Relaxed structures: LiSrP

Films of LiSrP with (11-20) faces were cut to different thicknesses. Each has the bulk's composition, and bare surfaces. The in-plane lattice was held at the bulk's, and all atoms relaxed.

LiSrP (P-6m2), relaxed in r2SCAN+D4+SOC:
{"group": "P-6m2", "cell": {"a": 4.272, "c": 4.235}, "sites": [["Li", "1a", 0, 0, 0], ["P", "1e", "2/3", "1/3", 0], ["Sr", "1d", "1/3", "2/3", 0.5]]}

The (11-20) surface of LiSrP (P-6m2), 4.2 Å film, relaxed in r2SCAN:
6
Lattice="4.2491 0 0 0 7.4189 0 0 0 15.1224" pbc="T T F"
Li 0 4.328 6.146
Sr 2.125 0.618 6.563
P 0 2.473 7.561
P 0 6.182 7.561
Sr 2.125 4.328 8.559
Li 0 0.618 8.977

The (11-20) surface of LiSrP (P-6m2), 4.2 Å film, relaxed in PBEsol:
6
Lattice="4.1906 0 0 0 7.3527 0 0 0 15.1224" pbc="T T F"
Li 0 4.289 6.095
Sr 2.095 0.613 6.56
P 0 2.451 7.561
P 0 6.127 7.561
Sr 2.095 4.289 8.563
Li 0 0.613 9.027

The (11-20) surface of LiSrP (P-6m2), 4.2 Å film, relaxed in r2SCAN+D4+SOC:
6
Lattice="4.2355 0 0 0 7.3983 0 0 0 15.1224" pbc="T T F"
Li 0 4.316 6.136
Sr 2.118 0.617 6.555
P 0 2.466 7.561
P 0 6.165 7.561
Sr 2.118 4.316 8.567
Li 0 0.617 8.986

The (11-20) surface of LiSrP (P-6m2), 6.4 Å film, relaxed in r2SCAN:
9
Lattice="4.2491 0 0 0 7.4189 0 0 0 17.2449" pbc="T T F"
Sr 2.125 0.849 6.461
Li 0 3.957 6.579
P 0 6.281 6.581
Li 0 0.039 8.622
P 0 2.473 8.622
Sr 2.125 4.988 8.622
Li 0 3.957 10.666
P 0 6.281 10.663
Sr 2.125 0.849 10.784

The (11-20) surface of LiSrP (P-6m2), 6.4 Å film, relaxed in PBEsol:
9
Lattice="4.1906 0 0 0 7.3527 0 0 0 17.2449" pbc="T T F"
Sr 2.095 0.86 6.488
Li 0 3.907 6.56
P 0 6.226 6.595
Li 0 0.036 8.622
P 0 2.448 8.622
Sr 2.095 4.94 8.622
Li 0 3.907 10.685
P 0 6.226 10.65
Sr 2.095 0.86 10.757

The (11-20) surface of LiSrP (P-6m2), 6.4 Å film, relaxed in r2SCAN+D4+SOC:
9
Lattice="4.2355 0 0 0 7.3983 0 0 0 17.2449" pbc="T T F"
Sr 2.118 0.854 6.462
Li 0 3.943 6.576
P 0 6.263 6.583
Li 0 0.037 8.622
P 0 2.466 8.622
Sr 2.118 4.972 8.622
Li 0 3.943 10.669
P 0 6.263 10.662
Sr 2.118 0.854 10.783

The (11-20) surface of LiSrP (P-6m2), 8.5 Å film, relaxed in r2SCAN:
12
Lattice="4.2491 0 0 0 7.4189 0 0 0 19.3673" pbc="T T F"
Sr 2.125 0.881 6.542
Li 0 3.981 6.451
P 0 6.273 6.766
P 0 2.466 8.379
Sr 2.125 4.929 8.598
Li 0 0.018 8.815
Li 0 3.728 10.552
Sr 2.125 1.219 10.769
P 0 6.175 10.989
P 0 2.563 12.601
Sr 2.125 4.59 12.825
Li 0 0.272 12.916

The (11-20) surface of LiSrP (P-6m2), 8.5 Å film, relaxed in PBEsol:
12
Lattice="4.1906 0 0 0 7.3527 0 0 0 19.3673" pbc="T T F"
Li 0 3.935 6.448
Sr 2.095 0.886 6.573
P 0 6.219 6.793
P 0 2.441 8.384
Sr 2.095 4.883 8.61
Li 0 0.017 8.832
Li 0 3.693 10.535
Sr 2.095 1.207 10.757
P 0 6.118 10.983
P 0 2.542 12.575
Sr 2.095 4.562 12.795
Li 0 0.259 12.919

The (11-20) surface of LiSrP (P-6m2), 8.5 Å film, relaxed in r2SCAN+D4+SOC:
12
Lattice="4.2355 0 0 0 7.3983 0 0 0 19.3673" pbc="T T F"
Sr 2.118 0.882 6.543
Li 0 3.967 6.454
P 0 6.254 6.769
P 0 2.459 8.384
Sr 2.118 4.915 8.604
Li 0 0.018 8.815
Li 0 3.717 10.552
Sr 2.118 1.216 10.764
P 0 6.158 10.983
P 0 2.555 12.598
Sr 2.118 4.582 12.825
Li 0 0.268 12.914

The (11-20) surface of LiSrP (P-6m2), 10.6 Å film, relaxed in r2SCAN:
15
Lattice="4.2491 0 0 0 7.4189 0 0 0 21.4897" pbc="T T F"
Sr 2.125 0.861 6.473
Li 0 3.961 6.507
P 0 6.274 6.638
P 0 2.467 8.496
Sr 2.125 4.965 8.6
Li 0 0.021 8.685
Sr 2.125 1.21 10.745
Li 0 3.722 10.745
P 0 6.193 10.745
Li 0 0.021 12.805
Sr 2.125 4.965 12.889
P 0 2.467 12.994
P 0 6.274 14.852
Sr 2.125 0.861 15.017
Li 0 3.961 14.983

The (11-20) surface of LiSrP (P-6m2), 10.6 Å film, relaxed in PBEsol:
15
Lattice="4.1906 0 0 0 7.3527 0 0 0 21.4897" pbc="T T F"
Sr 2.095 0.872 6.516
Li 0 3.914 6.511
P 0 6.222 6.674
P 0 2.445 8.511
Sr 2.095 4.918 8.62
Li 0 0.022 8.708
Sr 2.095 1.195 10.745
Li 0 3.68 10.745
P 0 6.131 10.745
Li 0 0.022 12.782
Sr 2.095 4.918 12.87
P 0 2.445 12.978
P 0 6.222 14.816
Sr 2.095 0.872 14.974
Li 0 3.914 14.979

The (11-20) surface of LiSrP (P-6m2), 10.6 Å film, relaxed in r2SCAN+D4+SOC:
15
Lattice="4.2355 0 0 0 7.3983 0 0 0 21.4897" pbc="T T F"
Sr 2.118 0.865 6.478
Li 0 3.947 6.51
P 0 6.257 6.645
P 0 2.461 8.502
Sr 2.118 4.95 8.606
Li 0 0.021 8.688
Sr 2.118 1.206 10.745
Li 0 3.71 10.745
P 0 6.175 10.745
Li 0 0.021 12.801
Sr 2.118 4.95 12.884
P 0 2.461 12.988
P 0 6.257 14.845
Sr 2.118 0.865 15.011
Li 0 3.947 14.98
